Relaxed structures: GeSi2O6

In GeSi2O6, every Si atom was replaced by Ti or Zr. Each began in the structure of GeSi2O6, and the atoms and the lattice relaxed within its symmetry.

GeSi2O6 (C2), relaxed in MS2 (VASP):
{"group": "C2", "cell": {"a": 8.65, "b": 4.913, "c": 5.512, "beta": 90.85}, "sites": [["Ge", "2a", 0, 0.5344, 0], ["O", "4c", 0.0617, 0.3283, 0.7586], ["O", "4c", 0.1488, 0.7464, 0.1113], ["O", "4c", 0.2132, 0.9266, 0.5556], ["Si", "4c", 0.2291, 0.2314, 0.662]]}

GeSi2O6 (C2), relaxed in RPBE (SIESTA):
{"group": "C2", "cell": {"a": 8.797, "b": 4.974, "c": 5.573, "beta": 90.5}, "sites": [["Ge", "2a", 0, 0.5347, 0], ["O", "4c", 0.0631, 0.3264, 0.7598], ["O", "4c", 0.1446, 0.7533, 0.1136], ["O", "4c", 0.2127, 0.9217, 0.5625], ["Si", "4c", 0.2314, 0.2313, 0.6628]]}

GeTi2O6 (C2), relaxed in MS2 (VASP):
{"group": "C2", "cell": {"a": 9.038, "b": 5.679, "c": 5.859, "beta": 95.33}, "sites": [["Ge", "2a", 0, 0.5142, 0], ["O", "4c", 0.0383, 0.3392, 0.7619], ["O", "4c", 0.1556, 0.6955, 0.0798], ["O", "4c", 0.2014, 0.9663, 0.5074], ["Ti", "4c", 0.2167, 0.2418, 0.6645]]}

GeTi2O6 (C2), relaxed in RPBE (SIESTA):
{"group": "C2", "cell": {"a": 9.487, "b": 5.655, "c": 6.108, "beta": 91.39}, "sites": [["Ge", "2a", 0, 0.5191, 0], ["O", "4c", 0.0623, 0.3366, 0.7823], ["O", "4c", 0.1389, 0.706, 0.1048], ["O", "4c", 0.2069, 0.96, 0.5244], ["Ti", "4c", 0.2309, 0.2378, 0.6707]]}

GeZr2O6 (C2), relaxed in RPBE (SIESTA):
{"group": "C2", "cell": {"a": 9.838, "b": 6.082, "c": 6.407, "beta": 92.64}, "sites": [["Ge", "2a", 0, 0.5119, 0], ["O", "4c", 0.0523, 0.3431, 0.788], ["O", "4c", 0.1396, 0.683, 0.0893], ["O", "4c", 0.2027, 0.9759, 0.5041], ["Zr", "4c", 0.2274, 0.242, 0.6758]]}
